Relaxed structures: Hf3Ti2TaN6

Films of Hf3Ti2TaN6 with (010) faces were cut to different thicknesses. Each has the bulk's composition, and bare surfaces. Indices refer to the conventional cell of the ordered crystal (C2/m). On the hexagonal axes of the simpler crystal in which Ti and Ta aren't told apart, (010) is of the type {11-20}. The in-plane lattice was held at the bulk's, and all atoms relaxed.

Hf3Ti2TaN6 (C2/m), relaxed in r2SCAN:
{"group": "C2/m", "cell": {"a": 5.424, "b": 9.4, "c": 5.379, "beta": 109.6}, "sites": [["Hf", "2a", 0, 0, 0], ["Hf", "4g", 0, 0.3323, 0], ["N", "4i", 0.245, 0, 0.7448], ["N", "8j", 0.2494, 0.3315, 0.7428], ["Ta", "2d", 0, 0.5, 0.5], ["Ti", "4h", 0, 0.1654, 0.5]]}

Hf3Ti2TaN6 (C2/m), relaxed in PBEsol:
{"group": "C2/m", "cell": {"a": 5.39, "b": 9.339, "c": 5.35, "beta": 109.58}, "sites": [["Hf", "2a", 0, 0, 0], ["Hf", "4g", 0, 0.3323, 0], ["N", "4i", 0.2441, 0, 0.7424], ["N", "8j", 0.2488, 0.3315, 0.7408], ["Ta", "2d", 0, 0.5, 0.5], ["Ti", "4h", 0, 0.1658, 0.5]]}

The (010) surface of Hf3Ti2TaN6 (C2/m), 4.7 Å film, relaxed in r2SCAN:
12
Lattice="5.3784 -0.0023 0 -1.8182 5.1102 0 0 0 16.1484" pbc="T T F"
Hf 0 0 6.553
N 3.54 1.266 6.572
N 0.021 3.842 6.572
Ti 1.78 2.554 6.729
Ta 2.689 -0.001 8.074
N 0.901 1.257 8.074
Hf -0.909 2.555 8.074
N 2.659 3.851 8.074
Ti 1.78 2.554 9.419
Hf 0 0 9.595
N 3.54 1.266 9.577
N 0.021 3.842 9.577

The (010) surface of Hf3Ti2TaN6 (C2/m), 4.7 Å film, relaxed in PBEsol:
12
Lattice="5.3502 0.0006 0 -1.806 5.0773 0 0 0 16.1484" pbc="T T F"
Hf 0 0 6.574
N 3.513 1.266 6.565
N 0.031 3.812 6.565
Ti 1.772 2.539 6.737
Ta 2.675 0 8.074
N 0.904 1.26 8.074
Hf -0.903 2.539 8.074
N 2.64 3.818 8.074
Ti 1.772 2.539 9.412
Hf 0 0 9.574
N 3.513 1.266 9.583
N 0.031 3.812 9.583

The (010) surface of Hf3Ti2TaN6 (C2/m), 9.3 Å film, relaxed in r2SCAN:
24
Lattice="5.3784 -0.0023 0 -1.8182 5.1102 0 0 0 20.8184" pbc="T T F"
Hf 0 0 6.556
N 3.542 1.27 6.566
N 0.018 3.838 6.566
Ti 1.78 2.554 6.747
Ta 2.689 -0.001 7.976
N 0.891 1.269 8.033
Hf -0.909 2.555 7.967
N 2.669 3.839 8.033
Ti 1.78 2.554 9.537
Hf 0 0 9.624
N 3.541 1.271 9.644
N 0.019 3.837 9.644
N 0.928 1.282 11.175
Hf -0.909 2.555 11.194
N 2.632 3.826 11.175
Ti 2.689 -0.001 11.281
N 3.578 1.284 12.785
Ta 1.78 2.554 12.843
N -0.018 3.824 12.785
Hf 0 0 12.852
Ti 2.689 -0.001 14.071
N 0.927 1.283 14.252
Hf -0.909 2.555 14.262
N 2.633 3.825 14.252

The (010) surface of Hf3Ti2TaN6 (C2/m), 9.3 Å film, relaxed in PBEsol:
24
Lattice="5.3502 0.0006 0 -1.806 5.0773 0 0 0 20.8184" pbc="T T F"
Hf 0 0 6.593
N 3.516 1.271 6.569
N 0.029 3.807 6.569
Ti 1.772 2.539 6.766
Ta 2.675 0 8.001
N 0.897 1.27 8.048
Hf -0.903 2.539 7.996
N 2.647 3.808 8.048
Hf 0 0 9.628
Ti 1.772 2.539 9.557
N 3.512 1.26 9.652
N 0.032 3.818 9.652
N 0.935 1.279 11.166
Hf -0.903 2.539 11.19
N 2.609 3.799 11.166
Ti 2.675 0 11.262
Hf 0 0 12.822
N 3.55 1.269 12.77
Ta 1.772 2.539 12.818
N -0.006 3.809 12.77
Ti 2.675 0 14.052
N 0.932 1.268 14.249
Hf -0.903 2.539 14.226
N 2.613 3.809 14.249

The (010) surface of Hf3Ti2TaN6 (C2/m), 14.0 Å film, relaxed in r2SCAN:
36
Lattice="5.3784 -0.0023 0 -1.8182 5.1102 0 0 0 25.4885" pbc="T T F"
Hf 0 0 6.536
N 3.539 1.269 6.551
N 0.021 3.839 6.551
Ti 1.78 2.554 6.736
Hf -0.909 2.555 7.944
Ta 2.689 -0.001 7.965
N 0.891 1.27 8.008
N 2.67 3.838 8.008
Ti 1.78 2.554 9.54
Hf 0 0 9.599
N 3.543 1.272 9.631
N 0.017 3.836 9.631
N 0.931 1.279 11.157
Hf -0.909 2.555 11.175
N 2.629 3.829 11.157
Ti 2.689 -0.001 11.3
Hf 0 0 12.744
N 3.584 1.27 12.744
Ta 1.78 2.554 12.744
N -0.024 3.838 12.744
Ti 2.689 -0.001 14.189
N 0.931 1.279 14.331
Hf -0.909 2.555 14.313
N 2.629 3.829 14.331
Hf 0 0 15.889
N 3.543 1.272 15.857
Ti 1.78 2.554 15.949
N 0.017 3.836 15.857
Ta 2.689 -0.001 17.523
N 0.891 1.27 17.48
Hf -0.909 2.555 17.545
N 2.67 3.838 17.48
Ti 1.78 2.554 18.752
N 3.539 1.269 18.938
N 0.021 3.839 18.938
Hf 0 0 18.953

The (010) surface of Hf3Ti2TaN6 (C2/m), 14.0 Å film, relaxed in PBEsol:
36
Lattice="5.3502 0.0006 0 -1.806 5.0773 0 0 0 25.4885" pbc="T T F"
Hf 0 0 6.591
N 3.513 1.27 6.569
N 0.031 3.808 6.569
Ti 1.772 2.539 6.77
Ta 2.675 0 8.005
N 0.898 1.27 8.042
Hf -0.903 2.539 7.993
N 2.646 3.808 8.042
Hf 0 0 9.625
Ti 1.772 2.539 9.574
N 3.513 1.262 9.654
N 0.031 3.816 9.654
N 0.937 1.276 11.162
Hf -0.903 2.539 11.191
N 2.607 3.801 11.162
Ti 2.675 0 11.285
Hf 0 0 12.744
N 3.547 1.251 12.744
Ta 1.772 2.539 12.744
N -0.003 3.827 12.744
Ti 2.675 0 14.204
N 0.937 1.276 14.326
Hf -0.903 2.539 14.298
N 2.607 3.801 14.326
N 3.513 1.262 15.834
N 0.031 3.816 15.834
Hf 0 0 15.863
Ti 1.772 2.539 15.914
N 0.898 1.27 17.446
N 2.646 3.808 17.446
Ta 2.675 0 17.484
Hf -0.903 2.539 17.495
Ti 1.772 2.539 18.718
Hf 0 0 18.897
N 3.513 1.27 18.92
N 0.031 3.808 18.92
